Relaxed structures: InGaAlP3

One point defect at a time was put into InGaAlP3: In-on-Ga antisite; P vacancy (next to 2 Al and 2 Ga); Al interstitial. The perfect cell has 30 atoms. Its lattice was held, and the atoms relaxed.

A neutral In-on-Ga antisite in InGaAlP3 (Imm2), 30-atom cell, relaxed in PBE (VASP):
30
Lattice="7.9768 -3.9948 0 3.9884 7.9896 0 5.9826 1.9974 8.5054" pbc="T T T"
Ga 7.996 -3.95 0.079
Ga 3.97 -0.045 0.079
Ga 7.928 0.015 0.076
In 3.988 3.995 0.07
Ga 8.026 3.98 0.076
P 7.973 -1.968 1.431
P 7.977 1.997 1.434
P 7.981 5.962 1.431
P 3.984 1.877 1.497
P 3.993 6.112 1.497
Al 9.954 -2.004 2.779
Al 5.989 1.969 2.781
Al 9.964 2.026 2.781
Al 5.999 5.999 2.779
Al 9.971 5.992 2.772
P 5.999 -0.015 4.102
P 9.993 0.014 4.061
P 5.961 3.981 4.061
P 9.955 4.01 4.102
P 13.959 3.995 4.081
In 8.011 0.012 5.65
In 7.942 3.983 5.65
In 11.965 0 5.67
In 11.972 3.967 5.652
In 7.97 8.017 5.652
P 7.977 1.997 7.239
P 11.928 1.993 7.247
P 7.847 5.999 7.17
P 12.095 5.986 7.17
P 15.991 5.997 7.247

A neutral P vacancy (next to 2 Al and 2 Ga) in InGaAlP3 (Imm2), 30-atom cell, relaxed in PBE (VASP):
29
Lattice="7.9768 -3.9948 0 3.9884 7.9896 0 5.9826 1.9974 8.5054" pbc="T T T"
Ga 7.977 0 0.015
Ga 7.958 4.003 0.041
Ga 11.984 3.987 0.041
Ga 4.027 0.148 0.295
Ga 3.949 3.847 0.295
P 7.992 -1.991 1.381
P 7.962 1.991 1.381
P 3.977 6.011 1.422
P 7.988 5.973 1.422
Al 9.97 -1.982 2.706
Al 5.983 1.982 2.706
Al 5.983 5.992 2.736
Al 9.963 2.012 2.754
Al 9.979 5.977 2.754
P 5.975 0.013 4.044
P 9.979 -0.013 4.044
P 5.943 3.973 4.035
P 13.999 4.016 4.035
P 9.971 3.995 4.084
In 7.977 0 5.695
In 11.948 0.016 5.677
In 7.958 3.97 5.66
In 11.984 4.02 5.66
In 7.994 7.973 5.677
P 15.954 5.992 7.231
P 8.043 2.01 7.29
P 11.935 2.027 7.257
P 8.007 5.963 7.257
P 11.899 5.979 7.29

A neutral Al interstitial in InGaAlP3 (Imm2), 30-atom cell, relaxed in PBE (VASP):
31
Lattice="7.9768 -3.9948 0 3.9884 7.9896 0 5.9826 1.9974 8.5054" pbc="T T T"
Ga 3.988 0 0.045
Ga 7.958 -0.009 0.17
Ga 7.986 3.93 0.15
Ga 11.984 4.004 0.17
Ga 3.98 4.059 0.15
P 7.977 -1.997 1.495
P 4.001 2.006 1.513
P 8.002 1.966 1.508
P 3.963 6.023 1.508
P 7.964 5.984 1.513
Al 9.921 -1.946 2.845
Al 6.049 2.028 2.848
Al 9.971 1.997 2.85
Al 10.021 5.941 2.845
Al 5.916 5.962 2.848
Al 3.988 0 2.908
P 6.012 -0.012 4.185
P 9.963 0.015 4.162
P 5.983 3.995 4.167
P 9.979 3.979 4.162
P 13.93 4.007 4.185
In 11.958 -0.022 5.725
In 7.985 4.017 5.725
In 8.036 -0.007 5.827
In 11.906 4.002 5.827
In 7.977 7.99 5.924
P 7.958 2.03 7.313
P 11.984 1.965 7.313
P 7.962 5.949 7.367
P 11.965 5.992 7.371
P 15.968 6.036 7.367
